CuAlSSe (Ama2)

CuAlSSe was built from CuAlSTe (I212121) by rearranging the Al and Cu atoms into a pattern of space group Ama2, then replacing Te by Se.

VASP relaxed the cell in HSE06, with PBE PAW potentials (Al, S, Cu, Se), a 500 eV cutoff, Gaussian smearing of 0.02 eV, 25% exact exchange screened at 0.2 1/Å, and energies, forces and stresses corrected to twice the k-points along each axis by r2SCAN's change. A copy was also relaxed with r2SCAN (VASP).

Computing times, on virtual CPUs of a shared Intel Xeon server
Method | k-points | One run
HSE06 (VASP) | 2×2×2 | 5.4 min on 8 CPUs
r2SCAN (VASP) | 4×4×4 | 3.2 min on 8 CPUs
One run is the wall time to compute the 16-atom cell from scratch, at fixed geometry with those k-points, plus any analysis of its bands, orbitals and charges, which differs between methods. Semilocal runs correct the energies, forces and stresses of HSE06 (VASP) for a coarse k-mesh, and a single run's time leaves them out.

The formation energy's elemental references include the S8 molecule. The HSE06 k-mesh is coarse, which can put its gap about 0.1 eV off.

The crystal is orthorhombic (Ama2). Its primitive cell in POSCAR format:
CuAlSSe
1.0
-2.7411 2.729 5.4179
2.7411 -2.729 5.4179
5.4648 5.4889 0
Al Cu S Se
4 4 4 4
Direct
0.0277 0.2258 0.375
0.4758 0.7777 0.875
0.0179 0.7679 0.125
0.0179 0.7679 0.625
0.5128 0.2628 0.625
0.4686 0.7582 0.375
0.0082 0.2186 0.875
0.5128 0.2628 0.125
0.8835 0.1252 0.1347
0.3752 0.6335 0.6347
0.3752 0.6335 0.1153
0.8835 0.1252 0.6153
0.3895 0.133 0.375
0.8736 0.6302 0.875
0.8802 0.6236 0.375
0.383 0.1395 0.875

Band gap (eV): HSE06 gives 1.29, r2SCAN gives 0.71
Formation energy (eV/atom): HSE06 gives −0.831, r2SCAN gives −0.810
Volume per atom (Å³): HSE06 gives 20.29, r2SCAN gives 19.96

In HSE06 the gap is direct in this ordered cell; the valence edge is mainly Cu d and Se p. PBEsol in the program VASP disagrees on the band gap, giving 0.27 eV. Local-orbital LDA in the program SIESTA disagrees on the band gap, giving 0.28 eV.

A sample of this composition has been made, with a cell that fits I-42d (quoted by Reshak et al., 2014).

At 0 K, the machine-learned potential PET-MAD-S 1.6 finds no imaginary vibration in a supercell of 64 atoms.